Relaxed structures: Zr3Mn8Al

In Zr3Mn8Al, a fraction x of the Zr atoms was replaced by Nb. Every composition used one cell of 12 atoms with 3 of these sites, and the atoms and the lattice relaxed.

Zr3Mn8Al (P3m1), spin-polarized, relaxed in PBE (VASP):
{"group": "P3m1", "cell": {"a": 4.859, "c": 8.068}, "sites": [["Al", "1a", 0, 0, 0.5627], ["Mn", "1b", "1/3", "2/3", 0.006], ["Mn", "1b", "1/3", "2/3", 0.4997], ["Mn", "3d", 0.1601, 0.3201, 0.255], ["Mn", "3d", 0.5038, 0.0077, 0.7447], ["Zr", "1a", 0, 0, 0.9256], ["Zr", "1c", "2/3", "1/3", 0.0642], ["Zr", "1c", "2/3", "1/3", 0.4426]]}
